Relaxed structures: Nb8C3N5

A uniaxial stress strained Nb8C3N5 along [010]. Positive strain is tensile. Indices refer to the conventional cell of the ordered crystal (Amm2). On the hexagonal axes of the simpler crystal in which C and N aren't told apart, [010] is of the type <0001>. The atoms and the rest of the lattice relaxed, so that the only stress is the imposed one.

Nb8C3N5 (Amm2), relaxed in PBEsol (Quantum ESPRESSO):
{"group": "Amm2", "cell": {"a": 2.971, "b": 11.383, "c": 10.271}, "sites": [["C", "2a", 0, 0, 0.1665], ["C", "2b", 0.5, 0, 0.4179], ["C", "2b", 0.5, 0, 0.9148], ["N", "2a", 0, 0, 0.6668], ["N", "4d", 0, 0.2485, 0.6658], ["N", "4e", 0.5, 0.2498, 0.4176], ["Nb", "4d", 0, 0.1241, 0.3341], ["Nb", "4d", 0, 0.1246, 0.8329], ["Nb", "4e", 0.5, 0.1241, 0.0829], ["Nb", "4e", 0.5, 0.1248, 0.5837]]}

Nb8C3N5 (Amm2), +0.75% uniaxial strain along [010], relaxed in PBEsol (Quantum ESPRESSO):
{"group": "Amm2", "cell": {"a": 2.967, "b": 11.468, "c": 10.259}, "sites": [["C", "2a", 0, 0, 0.1665], ["C", "2b", 0.5, 0, 0.418], ["C", "2b", 0.5, 0, 0.9148], ["N", "2a", 0, 0, 0.6668], ["N", "4d", 0, 0.2485, 0.6658], ["N", "4e", 0.5, 0.2498, 0.4176], ["Nb", "4d", 0, 0.1241, 0.3341], ["Nb", "4d", 0, 0.1245, 0.8329], ["Nb", "4e", 0.5, 0.1241, 0.0829], ["Nb", "4e", 0.5, 0.1248, 0.5837]]}

Nb8C3N5 (Amm2), +1.5% uniaxial strain along [010], relaxed in PBEsol (Quantum ESPRESSO):
{"group": "Amm2", "cell": {"a": 2.963, "b": 11.553, "c": 10.248}, "sites": [["C", "2a", 0, 0, 0.1666], ["C", "2b", 0.5, 0, 0.418], ["C", "2b", 0.5, 0, 0.9149], ["N", "2a", 0, 0, 0.6667], ["N", "4d", 0, 0.2485, 0.6658], ["N", "4e", 0.5, 0.2498, 0.4176], ["Nb", "4d", 0, 0.124, 0.334], ["Nb", "4d", 0, 0.1245, 0.8329], ["Nb", "4e", 0.5, 0.124, 0.0829], ["Nb", "4e", 0.5, 0.1247, 0.5837]]}

Nb8C3N5 (Amm2), +2.25% uniaxial strain along [010], relaxed in PBEsol (Quantum ESPRESSO):
{"group": "Amm2", "cell": {"a": 2.959, "b": 11.639, "c": 10.238}, "sites": [["C", "2a", 0, 0, 0.1666], ["C", "2b", 0.5, 0, 0.418], ["C", "2b", 0.5, 0, 0.9149], ["N", "2a", 0, 0, 0.6667], ["N", "4d", 0, 0.2486, 0.6659], ["N", "4e", 0.5, 0.2498, 0.4176], ["Nb", "4d", 0, 0.124, 0.334], ["Nb", "4d", 0, 0.1244, 0.8329], ["Nb", "4e", 0.5, 0.124, 0.0829], ["Nb", "4e", 0.5, 0.1247, 0.5837]]}

Nb8C3N5 (Amm2), +2.25% uniaxial strain along [010], other dimensions held, relaxed in PBEsol (Quantum ESPRESSO):
{"group": "Amm2", "cell": {"a": 2.971, "b": 11.639, "c": 10.271}, "sites": [["C", "2a", 0, 0, 0.1666], ["C", "2b", 0.5, 0, 0.418], ["C", "2b", 0.5, 0, 0.9149], ["N", "2a", 0, 0, 0.6668], ["N", "4d", 0, 0.2485, 0.6659], ["N", "4e", 0.5, 0.2498, 0.4176], ["Nb", "4d", 0, 0.124, 0.3341], ["Nb", "4d", 0, 0.1244, 0.8329], ["Nb", "4e", 0.5, 0.124, 0.0829], ["Nb", "4e", 0.5, 0.1247, 0.5837]]}
